Relaxed structures: Pd2AuTl

The Au and Tl atoms of Pd2AuTl were arranged in different patterns on the sites that they share. All patterns used one cell of 16 atoms with 8 of these sites, and the atoms and the lattice relaxed.

Pd2AuTl (Fm-3m), relaxed in r2SCAN (VASP):
{"group": "Fm-3m", "cell": {"a": 6.526}, "sites": [["Au", "4a", 0, 0, 0], ["Pd", "8c", 0.25, 0.25, 0.25], ["Tl", "4b", 0, 0, 0.5]]}

Pd2AuTl (Fm-3m), relaxed in PBEsol (Quantum ESPRESSO):
{"group": "Fm-3m", "cell": {"a": 6.452}, "sites": [["Au", "4a", 0, 0, 0], ["Pd", "8c", 0.25, 0.25, 0.25], ["Tl", "4b", 0, 0, 0.5]]}

Pd2AuTl (Pm-3m), unstable to distortion according to a learned potential, relaxed in PBEsol (Quantum ESPRESSO):
{"group": "Pm-3m", "cell": {"a": 6.459}, "sites": [["Au", "1a", 0, 0, 0], ["Au", "3d", 0, 0, 0.5], ["Pd", "8g", 0.248, 0.248, 0.248], ["Tl", "1b", 0.5, 0.5, 0.5], ["Tl", "3c", 0, 0.5, 0.5]]}

Pd2AuTl (P42/mmc), relaxed in PBEsol (Quantum ESPRESSO):
{"group": "P4_2/mmc", "cell": {"a": 6.676, "c": 6.055}, "sites": [["Au", "2a", 0, 0, 0], ["Au", "2c", 0, 0.5, 0], ["Pd", "8n", 0.2483, 0.2483, 0.25], ["Tl", "2b", 0.5, 0.5, 0], ["Tl", "2d", 0, 0.5, 0.5]]}

Pd2AuTl (P4/mmm), relaxed in r2SCAN (VASP):
{"group": "P4/mmm", "cell": {"a": 3.425, "c": 5.956}, "sites": [["Au", "1a", 0, 0, 0], ["Pd", "2h", 0.5, 0.5, 0.2478], ["Tl", "1b", 0, 0, 0.5]]}

Pd2AuTl (P4/mmm), relaxed in PBEsol (Quantum ESPRESSO):
{"group": "P4/mmm", "cell": {"a": 3.38, "c": 5.903}, "sites": [["Au", "1a", 0, 0, 0], ["Pd", "2h", 0.5, 0.5, 0.2475], ["Tl", "1b", 0, 0, 0.5]]}
